Relaxed structures: Si4C3Ge

In Si4C3Ge, every Si atom was replaced by Sn or Pb. Each began in the structure of Si4C3Ge, and the atoms and the lattice relaxed within its symmetry.

Si4C3Ge (I-42m), relaxed in BEEF-vdW (VASP):
{"group": "I-42m", "cell": {"a": 4.691, "c": 9.269}, "sites": [["C", "2a", 0, 0, 0], ["C", "4d", 0, 0.5, 0.25], ["Ge", "2b", 0, 0, 0.5], ["Si", "8i", 0.2183, 0.2183, 0.8637]]}

Si4C3Ge (I-42m), relaxed in vdW-DF-cx (SIESTA):
{"group": "I-42m", "cell": {"a": 4.705, "c": 9.284}, "sites": [["C", "2a", 0, 0, 0], ["C", "4d", 0, 0.5, 0.25], ["Ge", "2b", 0, 0, 0.5], ["Si", "8i", 0.218, 0.218, 0.8636]]}

Sn4C3Ge (I-42m), relaxed in PBEsol (Quantum ESPRESSO):
{"group": "I-42m", "cell": {"a": 5.319, "c": 10.483}, "sites": [["C", "2a", 0, 0, 0], ["C", "4d", 0, 0.5, 0.25], ["Ge", "2b", 0, 0, 0.5], ["Sn", "8i", 0.2231, 0.2231, 0.8653]]}

Sn4C3Ge (I-42m), relaxed in BEEF-vdW (VASP):
{"group": "I-42m", "cell": {"a": 5.415, "c": 10.688}, "sites": [["C", "2a", 0, 0, 0], ["C", "4d", 0, 0.5, 0.25], ["Ge", "2b", 0, 0, 0.5], ["Sn", "8i", 0.2234, 0.2234, 0.8656]]}

Sn4C3Ge (I-42m), relaxed in vdW-DF-cx (SIESTA):
{"group": "I-42m", "cell": {"a": 5.389, "c": 10.636}, "sites": [["C", "2a", 0, 0, 0], ["C", "4d", 0, 0.5, 0.25], ["Ge", "2b", 0, 0, 0.5], ["Sn", "8i", 0.2233, 0.2233, 0.8656]]}

Pb4C3Ge (I-42m), relaxed in PBEsol (Quantum ESPRESSO):
{"group": "I-42m", "cell": {"a": 5.562, "c": 10.952}, "sites": [["C", "2a", 0, 0, 0], ["C", "4d", 0, 0.5, 0.25], ["Ge", "2b", 0, 0, 0.5], ["Pb", "8i", 0.2244, 0.2244, 0.8658]]}

Pb4C3Ge (I-42m), relaxed in BEEF-vdW (VASP):
{"group": "I-42m", "cell": {"a": 5.71, "c": 11.251}, "sites": [["C", "2a", 0, 0, 0], ["C", "4d", 0, 0.5, 0.25], ["Ge", "2b", 0, 0, 0.5], ["Pb", "8i", 0.2244, 0.2244, 0.866]]}

Pb4C3Ge (I-42m), relaxed in vdW-DF-cx (SIESTA):
{"group": "I-42m", "cell": {"a": 5.647, "c": 11.144}, "sites": [["C", "2a", 0, 0, 0], ["C", "4d", 0, 0.5, 0.25], ["Ge", "2b", 0, 0, 0.5], ["Pb", "8i", 0.2246, 0.2246, 0.866]]}
